Relaxed structures: TiWTaC3

Films of TiWTaC3 with (11-20) faces were cut to different thicknesses. Each has the bulk's composition, and bare surfaces. The in-plane lattice was held at the bulk's, and all atoms relaxed.

TiWTaC3 (P3m1), relaxed in PBEsol:
{"group": "P3m1", "cell": {"a": 3.083, "c": 7.543}, "sites": [["C", "1a", 0, 0, 0.1621], ["C", "1b", "1/3", "2/3", 0.5044], ["C", "1c", "2/3", "1/3", 0.8325], ["Ta", "1c", "2/3", "1/3", 0.3347], ["Ti", "1a", 0, 0, 0.6703], ["W", "1b", "1/3", "2/3", 0.996]]}

The (11-20) surface of TiWTaC3 (P3m1), 4.6 Å film, relaxed in PBEsol:
18
Lattice="7.5431 0 0 0 5.3401 0 0 0 16.0831" pbc="T T F"
C 6.34 4.393 6.42
C 1.201 0.953 6.502
C 3.783 2.63 6.496
Ta 5.047 0.881 6.616
Ti 2.482 4.478 6.647
W 7.535 2.669 6.73
W 0.059 0.022 8.042
C 3.76 0.01 8.042
C 6.282 1.747 8.042
Ti 2.528 1.81 8.042
Ta 4.976 3.533 8.042
C 1.278 3.592 8.042
W 7.535 2.669 9.353
Ti 2.482 4.478 9.436
Ta 5.047 0.881 9.467
C 1.201 0.953 9.581
C 3.783 2.63 9.588
C 6.34 4.393 9.663

The (11-20) surface of TiWTaC3 (P3m1), 6.2 Å film, relaxed in PBEsol:
24
Lattice="7.5431 0 0 0 5.3401 0 0 0 17.6247" pbc="T T F"
C 6.352 4.393 6.44
C 1.169 0.98 6.515
C 3.772 2.635 6.503
Ta 5.039 0.905 6.633
Ti 2.499 4.433 6.653
W 0.008 2.669 6.786
W 0.039 5.33 7.946
C 3.75 0.009 7.978
Ti 2.517 1.788 7.99
C 6.283 1.754 8.048
C 1.29 3.58 8.039
Ta 4.998 3.564 7.957
C 1.29 0.91 9.585
C 3.75 2.679 9.646
C 6.283 4.424 9.576
Ti 2.517 4.458 9.635
Ta 4.998 0.894 9.668
W 0.039 2.66 9.679
W 0.008 5.339 10.839
Ti 2.499 1.762 10.972
Ta 5.039 3.575 10.992
C 1.169 3.65 11.109
C 3.772 5.305 11.122
C 6.352 1.723 11.185

The (11-20) surface of TiWTaC3 (P3m1), 7.7 Å film, relaxed in PBEsol:
30
Lattice="7.5431 0 0 0 5.3401 0 0 0 19.1662" pbc="T T F"
C 6.329 4.403 6.401
C 1.218 0.978 6.486
C 3.758 2.634 6.515
Ta 5.04 0.864 6.635
Ti 2.484 4.452 6.668
W 0.008 2.692 6.755
W 0.049 0.024 7.867
C 3.752 0.002 8.017
Ti 2.526 1.8 7.997
C 6.304 1.757 8.022
Ta 4.992 3.532 7.955
C 1.262 3.577 8.055
C 1.226 0.883 9.583
Ta 5.039 0.864 9.583
W 0.017 2.659 9.583
C 3.751 2.675 9.583
C 6.326 4.438 9.583
Ti 2.487 4.476 9.583
C 3.752 0.002 11.149
C 6.304 1.757 11.145
C 1.262 3.577 11.111
Ti 2.526 1.8 11.169
Ta 4.992 3.532 11.211
W 0.049 0.024 11.299
W 0.008 2.692 12.411
Ta 5.04 0.864 12.531
Ti 2.484 4.452 12.498
C 1.218 0.978 12.68
C 3.758 2.634 12.651
C 6.329 4.403 12.765

The (11-20) surface of TiWTaC3 (P3m1), 9.2 Å film, relaxed in PBEsol:
36
Lattice="7.5431 0 0 0 5.3401 0 0 0 20.7078" pbc="T T F"
C 6.331 4.39 6.421
C 1.2 0.978 6.492
C 3.77 2.635 6.496
Ta 5.028 0.89 6.625
Ti 2.496 4.443 6.652
W 0.007 2.682 6.774
W 0.056 0.009 7.883
C 3.744 0.004 8.007
Ti 2.523 1.797 8.002
C 6.287 1.752 8.028
Ta 4.985 3.548 7.951
C 1.298 3.586 8.04
W 0.028 2.676 9.55
C 1.227 0.881 9.586
Ta 5.021 0.861 9.587
C 3.75 2.668 9.594
C 6.335 4.45 9.577
Ti 2.487 4.471 9.581
Ti 2.487 1.801 11.127
C 6.335 1.78 11.131
Ta 5.021 3.531 11.121
C 1.227 3.551 11.122
C 3.75 5.338 11.114
W 0.028 0.006 11.158
C 1.298 0.916 12.668
C 3.744 2.674 12.701
C 6.287 4.422 12.68
Ti 2.523 4.467 12.706
Ta 4.985 0.878 12.757
W 0.056 2.679 12.825
W 0.007 0.012 13.934
Ti 2.496 1.772 14.056
Ta 5.028 3.56 14.082
C 1.2 3.648 14.216
C 3.77 5.305 14.212
C 6.331 1.72 14.287
